Trigonal AlGa3Te6 from first principles

AlGa3Te6 was built from Sc2Te3 (R-3) by replacing 25% of the Sc by Al in an ordered pattern, then replacing Sc by Ga.

Method
Structure relaxed by r2SCAN in the program VASP. Relaxed separately: PBEsol (VASP), the machine-learned potential MACE-MPA-0 and SG4 (VASP).

Computing times, on virtual CPUs of a shared Intel Xeon server
Method | k-points | One run
r2SCAN (VASP) | 6×6×6 | not given
r2SCAN (GPAW) | 6×6×6 | 4.7 min on 8 CPUs
PBEsol (VASP) | 6×6×6 | not given
SG4 (VASP) | 6×6×6 | not given
HSE06 (VASP) | 3×3×3 | not given
HSEsol (VASP) | 3×3×3 | not given
MACE-MPA-0 | n/a | under 1 s on 1 CPU
One run is the wall time to compute the 10-atom cell from scratch, at fixed geometry with those k-points, plus any analysis of its bands, orbitals and charges, which differs between methods.

A machine-learned potential finds that this structure, once disturbed, distorts and gains at least 137 meV per atom. SG4 is a GGA for solids, built on the semiclassical atom's expansion to fourth order. The density of states is a broadened average over interpolated bands, and can be 20% or more from the value at the Fermi level itself.

Properties
Property | Method and value
Formation energy (eV/atom) | r2SCAN gives −0.207, PBEsol gives −0.160, MACE-MPA-0 gives −0.215, SG4 gives −0.163
Volume per atom (Å³) | r2SCAN gives 27.83, PBEsol gives 26.56, MACE-MPA-0 gives 27.35, SG4 gives 26.03
Bulk modulus (GPa) | MACE-MPA-0 gives 34
Density of states at E_F (states/eV per atom) | r2SCAN gives 0.26, PBEsol gives 0.40, SG4 gives 0.40

It has no band gap in r2SCAN, and the states at the Fermi level are mainly Te p.

Stability
At 0 K, MACE-MPA-0 finds no imaginary vibration in a supercell of 80 atoms.

Structure
data_AlGa3Te6
_symmetry_space_group_name_H-M 'R-3'
_symmetry_Int_Tables_number 148
_cell_length_a 6.996
_cell_length_b 6.996
_cell_length_c 19.695
_cell_angle_alpha 90
_cell_angle_beta 90
_cell_angle_gamma 120
loop_
_atom_site_label
_atom_site_fract_x
_atom_site_fract_y
_atom_site_fract_z
Al1 0 0 0
Ga1 0 0 0.5
Ga2 0 0 0.1749
Te1 0.3516 0.0074 0.2486